Relaxed structures: CoPt

The outermost plane of Pt on both faces of a (001) film of CoPt was replaced by Ni, Rh or Pd. The film has 4 atoms in its cell. They relaxed, at the in-plane lattice that an earlier step gave it.

A (001) film of CoPt, about 7 Å thick, spin-polarized, relaxed in PBEsol (our DFT code):
4
Lattice="2.673 0 0 0 2.673 0 0 0 18.125" pbc="T T F"
Pt 1.336 0 6.524
Co 0 1.336 8.276
Co 1.336 0 9.849
Pt 0 1.336 11.601

A (001) film of CoPt, about 7 Å thick, spin-polarized, relaxed in optPBE-vdW (VASP):
4
Lattice="2.673 0 0 0 2.673 0 0 0 18.125" pbc="T T F"
Pt 1.336 0 6.422
Co 0 1.336 8.26
Co 1.336 0 9.865
Pt 0 1.336 11.703

A (001) film of CoPt, about 7 Å thick, spin-polarized, relaxed in r2SCAN (VASP):
4
Lattice="2.673 0 0 0 2.673 0 0 0 18.125" pbc="T T F"
Pt 1.336 0 6.457
Co 0 1.336 8.226
Co 1.336 0 9.899
Pt 0 1.336 11.668

A (001) film of CoPt, about 7 Å thick, with Ni for the outermost Pt, spin-polarized, relaxed in PBEsol (our DFT code):
4
Lattice="2.673 0 0 0 2.673 0 0 0 18.0776" pbc="T T F"
Ni 1.336 0 6.797
Co 0 1.336 8.243
Co 1.336 0 9.835
Ni 0 1.336 11.28

A (001) film of CoPt, about 7 Å thick, with Ni for the outermost Pt, spin-polarized, relaxed in optPBE-vdW (VASP):
4
Lattice="2.673 0 0 0 2.673 0 0 0 18.0776" pbc="T T F"
Ni 1.336 0 6.689
Co 0 1.336 8.216
Co 1.336 0 9.862
Ni 0 1.336 11.389

A (001) film of CoPt, about 7 Å thick, with Ni for the outermost Pt, spin-polarized, relaxed in r2SCAN (VASP):
4
Lattice="2.673 0 0 0 2.673 0 0 0 18.0776" pbc="T T F"
Ni 1.336 0 6.782
Co 0 1.336 8.238
Co 1.336 0 9.839
Ni 0 1.336 11.295

A (001) film of CoPt, about 7 Å thick, with Rh for the outermost Pt, spin-polarized, relaxed in PBEsol (our DFT code):
4
Lattice="2.673 0 0 0 2.673 0 0 0 18.0776" pbc="T T F"
Rh 1.336 0 6.574
Co 0 1.336 8.224
Co 1.336 0 9.854
Rh 0 1.336 11.504

A (001) film of CoPt, about 7 Å thick, with Rh for the outermost Pt, spin-polarized, relaxed in optPBE-vdW (VASP):
4
Lattice="2.673 0 0 0 2.673 0 0 0 18.0776" pbc="T T F"
Rh 1.336 0 6.471
Co 0 1.336 8.199
Co 1.336 0 9.878
Rh 0 1.336 11.607

A (001) film of CoPt, about 7 Å thick, with Rh for the outermost Pt, spin-polarized, relaxed in r2SCAN (VASP):
4
Lattice="2.673 0 0 0 2.673 0 0 0 18.0776" pbc="T T F"
Rh 1.336 0 6.521
Co 0 1.336 8.185
Co 1.336 0 9.892
Rh 0 1.336 11.556

A (001) film of CoPt, about 7 Å thick, with Pd for the outermost Pt, spin-polarized, relaxed in PBEsol (our DFT code):
4
Lattice="2.673 0 0 0 2.673 0 0 0 18.0776" pbc="T T F"
Pd 1.336 0 6.523
Co 0 1.336 8.285
Co 1.336 0 9.793
Pd 0 1.336 11.555

A (001) film of CoPt, about 7 Å thick, with Pd for the outermost Pt, spin-polarized, relaxed in optPBE-vdW (VASP):
4
Lattice="2.673 0 0 0 2.673 0 0 0 18.0776" pbc="T T F"
Pd 1.336 0 6.417
Co 0 1.336 8.266
Co 1.336 0 9.812
Pd 0 1.336 11.66

A (001) film of CoPt, about 7 Å thick, with Pd for the outermost Pt, spin-polarized, relaxed in r2SCAN (VASP):
4
Lattice="2.673 0 0 0 2.673 0 0 0 18.0776" pbc="T T F"
Pd 1.336 0 6.506
Co 0 1.336 8.301
Co 1.336 0 9.777
Pd 0 1.336 11.571
